Relaxed structures: Ta2C

Films of Ta2C with (10-10) faces were cut to different thicknesses. Each has the bulk's composition, and bare surfaces. The in-plane lattice was held at the bulk's, and all atoms relaxed.

The (10-10) surface of Ta2C (P-3m1), 5.4 Å film, relaxed in PBEsol (GPAW):
6
Lattice="3.0974 0 0 0 4.9251 0 0 0 17.4714" pbc="T T F"
Ta 0 1.299 6.753
C 1.549 0.029 7.326
Ta 0 3.694 8.178
Ta 1.549 1.231 9.293
C 0 4.896 10.146
Ta 1.549 3.626 10.719

The (10-10) surface of Ta2C (P-3m1), 8.0 Å film, relaxed in PBEsol (GPAW):
9
Lattice="3.0974 0 0 0 4.9251 0 0 0 20.1543" pbc="T T F"
Ta 0 1.344 6.727
C 1.549 0.065 7.309
Ta 0 3.767 8.205
Ta 1.549 1.285 9.242
C 0 0 10.077
Ta 1.549 3.64 10.912
Ta 0 1.158 11.949
C 1.549 4.86 12.846
Ta 0 3.581 13.428

The (10-10) surface of Ta2C (P-3m1), 10.7 Å film, relaxed in PBEsol (GPAW):
12
Lattice="3.0974 0 0 0 4.9251 0 0 0 22.8371" pbc="T T F"
Ta 0 1.368 6.726
C 1.549 0.086 7.301
Ta 0 3.797 8.206
Ta 1.549 1.306 9.235
C 0 0.017 10.076
Ta 1.549 3.683 10.931
Ta 0 1.242 11.906
C 1.549 4.908 12.761
Ta 0 3.619 13.602
Ta 1.549 1.128 14.631
C 0 4.839 15.536
Ta 1.549 3.557 16.111

The (10-10) surface of Ta2C (P-3m1), 13.4 Å film, relaxed in PBEsol (GPAW):
15
Lattice="3.0974 0 0 0 4.9251 0 0 0 25.52" pbc="T T F"
Ta 0 1.373 6.725
C 1.549 0.091 7.298
Ta 0 3.804 8.209
Ta 1.549 1.317 9.228
C 0 0.028 10.072
Ta 1.549 3.702 10.936
Ta 0 1.26 11.89
C 1.549 0 12.76
Ta 0 3.665 13.63
Ta 1.549 1.223 14.584
C 0 4.897 15.448
Ta 1.549 3.608 16.292
Ta 0 1.121 17.311
C 1.549 4.835 18.222
Ta 0 3.552 18.795
